Monoclinic SnWMoSeS5 from first principles

This crystal was modelled from SnWMoS6 (Cm; itself made from WS2 by substitution) by replacing 16.7% of the S by Se in an ordered pattern.

Structure relaxed by r2SCAN+D3(BJ) in the program VASP. Relaxed separately: rev-vdW-DF2 (VASP).

Computing times, on virtual CPUs of a shared Intel Xeon server
Method | k-points | One run
r2SCAN+D3(BJ) (VASP) | 9×5×9 | not given
r2SCAN+D3(BJ) (GPAW) | 9×5×9 | 11 min on 8 CPUs
rev-vdW-DF2 (VASP) | 9×5×9 | not given
One run is the wall time to compute the 9-atom cell from scratch, at fixed geometry with those k-points, plus any analysis of its bands, orbitals and charges, which differs between methods.

The formation energy's elemental references include the S8 molecule. The density of states is a broadened average over interpolated bands, and can be 20% or more from the value at the Fermi level itself.

data_SnWMoSeS5
_symmetry_space_group_name_H-M 'Cm'
_symmetry_Int_Tables_number 8
_cell_length_a 15.944
_cell_length_b 3.316
_cell_length_c 7.264
_cell_angle_alpha 90
_cell_angle_beta 109.08
_cell_angle_gamma 90
loop_
_atom_site_label
_atom_site_fract_x
_atom_site_fract_y
_atom_site_fract_z
Se1 0.3739 0 0.0233
S1 0.4854 0 0.7206
S2 0.071 0 0.3841
S3 0.1751 0 0.1033
S4 0.7216 0 0.7006
S5 0.8339 0 0.4136
Mo1 0.3215 0 0.6463
Sn1 0.0005 0 0.9942
W1 0.6797 0 0.3575

Method | Formation energy (eV/atom) | Volume per atom (Å³) | Density of states within 0.4 eV of E_F (states/eV per atom)
r2SCAN+D3(BJ) | −0.597 | 20.16 | 0.19
rev-vdW-DF2 | −0.588 | 20.28 | 0.27

It has no band gap in r2SCAN+D3(BJ).